Relaxed structures: Sb4Se3Te3

One point defect at a time was put into Sb4Se3Te3: Te-on-Sb antisite (site 3 of 4); Se-on-Te antisite (site 3 of 3); O interstitial. The perfect cell has 30 atoms. Its lattice was held, and the atoms relaxed.

Sb4Se3Te3 (P1), relaxed in PBE (VASP):
30
Lattice="4.2022 -7.2744 0.0062 0 4.7848 10.5329 -8.4043 -7.2744 0.0062" pbc="T T T"
Te -4.204 -7.273 0.035
Te -0.002 -7.273 0.035
Te -0.002 0.002 0.029
Sb -6.307 -8.579 1.94
Sb -2.104 -8.579 1.94
Sb -2.104 -1.305 1.934
Sb -4.207 -12.003 1.966
Sb -4.207 -4.729 1.96
Sb -0.005 -4.729 1.96
Se -4.204 -9.72 3.505
Se -4.204 -2.446 3.498
Se -0.002 -2.446 3.498
Te -6.303 -6.023 3.649
Te -2.101 -6.023 3.649
Te 2.101 -6.023 3.649
Te -4.203 -7.366 6.748
Te -0.001 -7.366 6.748
Te -0.001 -0.092 6.742
Se -6.302 -3.719 7.179
Se -2.1 -3.719 7.179
Se 2.102 -3.719 7.179
Sb -2.097 -8.578 8.48
Sb -2.097 -1.303 8.474
Sb 2.105 -1.303 8.474
Sb -4.196 -4.924 8.713
Sb 0.007 -4.924 8.713
Sb 0.007 2.35 8.707
Se -6.302 -6.095 10.532
Se -2.099 -6.095 10.532
Se -2.099 1.179 10.526

A neutral Te-on-Sb antisite (site 3 of 4) in Sb4Se3Te3 (P1), 30-atom cell, relaxed in PBE (VASP):
30
Lattice="4.2022 -7.2744 0.0062 0 4.7848 10.5329 -8.4043 -7.2744 0.0062" pbc="T T T"
Te -4.213 -7.28 0.04
Te -0.013 -7.292 0.047
Se -2.091 -3.614 0.017
Sb -2.082 -8.549 1.93
Sb -4.193 -4.731 1.944
Sb -4.214 -11.99 1.985
Sb -6.308 -8.577 1.975
Sb 0 -4.712 1.957
Sb -2.099 -1.301 1.956
Se -4.262 -9.737 3.501
Se -0.007 -2.461 3.512
Se -4.194 -2.436 3.487
Te -6.307 -6.016 3.633
Te -2.109 -6.037 3.657
Te 2.098 -6.024 3.663
Te -4.061 -7.255 6.675
Te 0.031 -7.356 6.759
Te -0.029 -0.07 6.752
Se -6.312 -3.728 7.175
Se -2.096 -3.721 7.205
Se 2.08 -3.733 7.19
Te 2.09 -1.35 8.378
Sb -2.094 -8.57 8.465
Sb -2.111 -1.304 8.523
Sb -0.041 -4.956 8.748
Sb -4.192 -4.94 8.694
Sb 0.05 2.343 8.761
Se -2.114 -6.108 10.521
Te 4.185 -2.473 10.529
Se 2.081 1.153 10.496

A neutral Se-on-Te antisite (site 3 of 3) in Sb4Se3Te3 (P1), 30-atom cell, relaxed in PBE (VASP):
30
Lattice="4.2022 -7.2744 0.0062 0 4.7848 10.5329 -8.4043 -7.2744 0.0062" pbc="T T T"
Te -4.201 -7.271 0.026
Te 0.004 -7.264 0.04
Se -2.112 -3.609 0.004
Te -0.01 -0.004 0.036
Se -6.306 -10.827 0.081
Sb -6.305 -8.578 1.887
Sb -2.116 -1.326 1.944
Sb -4.137 -12.016 2.018
Sb -2.1 -8.571 1.974
Sb -4.278 -4.758 1.976
Sb -0.002 -4.735 2.001
Se -6.301 -5.966 3.419
Se -4.173 -9.726 3.514
Se -4.225 -2.458 3.513
Se -0.009 -2.449 3.498
Te -2.134 -6.041 3.674
Te 2.13 -6.029 3.668
Te -4.21 -7.361 6.738
Te 0.007 -0.099 6.73
Te 0.001 -7.358 6.755
Se -6.309 -3.724 7.177
Se -2.115 -3.725 7.183
Se 2.124 -3.716 7.176
Sb 2.1 -1.323 8.433
Sb -2.098 -8.574 8.476
Sb -2.091 -1.304 8.461
Sb -4.198 -4.911 8.695
Sb 0.01 2.361 8.733
Sb 0.006 -4.936 8.767
Se -2.085 -6.096 10.515

A neutral O interstitial in Sb4Se3Te3 (P1), 30-atom cell, relaxed in PBE (VASP):
31
Lattice="4.2022 -7.2744 0.0062 0 4.7848 10.5329 -8.4043 -7.2744 0.0062" pbc="T T T"
Se -6.257 -10.841 0.028
Te -4.189 -7.206 0.007
Sb -2.126 -1.278 1.845
Sb -4.239 -11.959 1.898
Sb -4.188 -4.686 1.925
Sb 0.043 -4.685 1.891
Sb -6.267 -8.497 1.966
Sb -2.107 -8.507 1.974
Se 0.01 -2.421 3.427
Se -4.21 -9.636 3.498
Se -4.199 -2.388 3.47
Te -6.302 -5.976 3.632
Te -2.068 -5.967 3.615
Te 2.105 -5.972 3.581
Te 0.028 -0.615 6.396
Te 0.011 -7.316 6.72
O -0.176 1.316 6.713
Te -4.199 -7.289 6.752
Se -2.142 -3.733 7.133
Se -6.272 -3.587 7.13
Se 2.105 -3.551 7.155
Sb -2.118 -1.355 8.375
Sb 0 2.472 8.419
Sb -2.088 -8.479 8.495
Sb 2.131 -1.222 8.528
Sb -4.207 -4.884 8.707
Sb 0.02 -4.928 8.761
Te -4.198 -9.692 10.537
Se -2.073 -6.04 10.466
Te -0.011 -2.452 10.538
Se -2.15 1.229 10.5
